Crystal record: HfZrPd2Al2 (P-62m)

This crystal was modelled from HfZrNi2Al2 (P-62m; itself made from ZrNiAl by substitution) by replacing Ni by Pd.

PBEsol: plane-wave DFT (GPAW), gave the structure
PET-OMat-S: machine-learned potential, relaxed for itself

Computing times, on virtual CPUs of a shared server
Method | k-points | One run
PBEsol (GPAW) | 5×5×5 | 3.5 min on 8 CPUs
PET-OMat-S | n/a | under 1 s on 1 CPU
One run is the wall time to compute the 18-atom cell from scratch, at fixed geometry with those k-points, plus any analysis of its bands, orbitals and charges, which differs between methods.

The density of states is a broadened average over interpolated bands, and can be 20% or more from the value at the Fermi level itself.

The crystal is hexagonal, P-62m (No. 189), with a = 7.152 Å, c = 7.001 Å. Its sites are Al 6i (0, 0.2599, 0.250); Pd 1a (0, 0, 0), 4h (1/3, 2/3, 0.261), 1b (0, 0, 1/2); Zr 3f (0, 0.5963, 0); Hf 3g (0, 0.6008, 1/2).

Property | PBEsol | PET-OMat-S
Formation energy (eV/atom) | −0.770 | −0.758
Volume per atom (Å³) | 17.23 | 17.75
Bulk modulus (GPa) | n/a | 131
Density of states within 0.4 eV of E_F (states/eV per atom) | 0.49 | n/a

It has no band gap in PBEsol, and the states at the Fermi level are mainly Pd d, Zr d and Hf d.

At 0 K, PET-OMat-S finds a vibration that is very soft or unstable.